HfZr4WN6 (P3m1)

HfZr4WN6 was modelled from HfZr4MoN6 (P3m1; itself made from ZrN by substitution) by replacing Mo by W.

r2SCAN: meta-GGA DFT (our DFT code), gave the structure
HSE06: hybrid DFT (our DFT code), at the r2SCAN geometry
PBEsol: plane-wave DFT (our DFT code), relaxed for itself

Computing times, on virtual CPUs of a shared AMD EPYC server
Method | k-points | One run
r2SCAN (our DFT code) | 12×12×2 | 56 s on 1 CPU
PBEsol (our DFT code) | 12×12×2 | 34 s on 1 CPU
r2SCAN-L (VASP) | 12×12×2 | not given
r2SCAN+SOC (our DFT code) | 12×12×2 | 2 min on 1 CPU
HSE06 (our DFT code) | 11×11×2 | 56 s on 6 CPUs
One run is the wall time to compute the 12-atom cell from scratch, at fixed geometry with those k-points, plus any analysis of its bands, orbitals and charges, which differs between methods.

HSE06 tends to make a metal's bands too wide and its moments too large, so a GGA is often nearer to measurement. The density of states is a broadened average over interpolated bands, and can be 20% or more from the value at the Fermi level itself.

The crystal is trigonal (P3m1). Its primitive cell in POSCAR format:
HfZr4WN6
1.0
3.1107 0 0
-1.5554 2.694 0
0 0 16.6208
N Zr W Hf
6 4 1 1
Direct
0.3333 0.6667 0.9912
0.3333 0.6667 0.1669
0.3333 0.6667 0.3339
0.3333 0.6667 0.5026
0.3333 0.6667 0.6647
0.3333 0.6667 0.8407
0.6667 0.3333 0.086
0 0 0.2505
0.6667 0.3333 0.4174
0.6667 0.3333 0.7465
0 0 0.9161
0 0 0.5833

Property | Method and value
Formation energy (eV/atom) | r2SCAN gives −1.549, PBEsol gives −1.562
Volume per atom (Å³) | r2SCAN gives 11.61, PBEsol gives 11.36
Bulk modulus (GPa) | PBEsol gives 281
Density of states within 0.4 eV of E_F (states/eV per atom) | r2SCAN gives 0.34, HSE06 gives 0.25, PBEsol gives 0.35
Shear modulus (GPa) | PBEsol gives 152
Debye temperature from elasticity (K) | PBEsol gives 579

It has no band gap in r2SCAN. It has none in HSE06 either.

At 0 K, r2SCAN finds no imaginary vibration in a supercell of 600 atoms, though the machine-learned potential PET-MAD-S 1.6 finds a vibration that is very soft or unstable.